Relaxed structures: WSSe

Biaxial strain was applied to a sheet of WSSe in its plane. Positive strain is tensile. Only the atoms relaxed in the strained cells.

A sheet of WSSe, -1.6% biaxial strain in its plane, relaxed in PBEsol (VASP):
3
Lattice="3.1568 0 0 -1.5784 2.7339 0 0 0 16.2577" pbc="T T F"
Se 1.578 0.911 6.489
W 0 1.823 8.218
S 1.578 0.911 9.772

A sheet of WSSe, -0.8% biaxial strain in its plane, relaxed in PBEsol (VASP):
3
Lattice="3.1825 0 0 -1.5913 2.7561 0 0 0 16.2577" pbc="T T F"
Se 1.591 0.919 6.499
W 0 1.837 8.218
S 1.591 0.919 9.762

A sheet of WSSe, +0.8% biaxial strain in its plane, relaxed in PBEsol (VASP):
3
Lattice="3.2338 0 0 -1.6169 2.8006 0 0 0 16.2577" pbc="T T F"
Se 1.617 0.934 6.518
W 0 1.867 8.218
S 1.617 0.934 9.742

A sheet of WSSe, +1.6% biaxial strain in its plane, relaxed in PBEsol (VASP):
3
Lattice="3.2595 0 0 -1.6298 2.8228 0 0 0 16.2577" pbc="T T F"
Se 1.63 0.941 6.528
W 0 1.882 8.218
S 1.63 0.941 9.733
